Relaxed structures: InCuO

Hydrostatic pressure was applied to InCuO. The atoms and the lattice relaxed at each pressure.

InCuO (Pma2), unstable to distortion according to a learned potential, relaxed in PBE:
{"group": "Pma2", "cell": {"a": 6.521, "b": 3.873, "c": 8.615}, "sites": [["Cu", "2a", 0, 0, 0.0494], ["Cu", "2c", 0.25, 0.5314, 0.2105], ["In", "2a", 0, 0, 0.5234], ["In", "2c", 0.25, 0.4663, 0.7923], ["O", "2c", 0.25, 0.2366, 0.0381], ["O", "2c", 0.25, 0.7951, 0.3863]]}

InCuO (Pma2), at 2 GPa, relaxed in PBE:
{"group": "Pma2", "cell": {"a": 6.477, "b": 3.265, "c": 9.348}, "sites": [["Cu", "2a", 0, 0, 0.0446], ["Cu", "2c", 0.25, 0.4469, 0.2213], ["In", "2a", 0, 0, 0.5033], ["In", "2c", 0.25, 0.4178, 0.7839], ["O", "2c", 0.25, 0.2761, 0.0312], ["O", "2c", 0.25, 0.5309, 0.4158]]}

InCuO (Pma2), at 4 GPa, relaxed in PBE:
{"group": "Pma2", "cell": {"a": 6.381, "b": 3.218, "c": 9.269}, "sites": [["Cu", "2a", 0, 0, 0.0384], ["Cu", "2c", 0.25, 0.4412, 0.2209], ["In", "2a", 0, 0, 0.5081], ["In", "2c", 0.25, 0.596, 0.7877], ["O", "2c", 0.25, 0.2942, 0.0275], ["O", "2c", 0.25, 0.5074, 0.4174]]}

InCuO (Pma2), at 6 GPa, relaxed in PBE:
{"group": "Pma2", "cell": {"a": 6.315, "b": 3.171, "c": 9.243}, "sites": [["Cu", "2a", 0, 0, 0.0387], ["Cu", "2c", 0.25, 0.4464, 0.2205], ["In", "2a", 0, 0, 0.5104], ["In", "2c", 0.25, 0.6099, 0.7868], ["O", "2c", 0.25, 0.3055, 0.0262], ["O", "2c", 0.25, 0.5063, 0.4175]]}
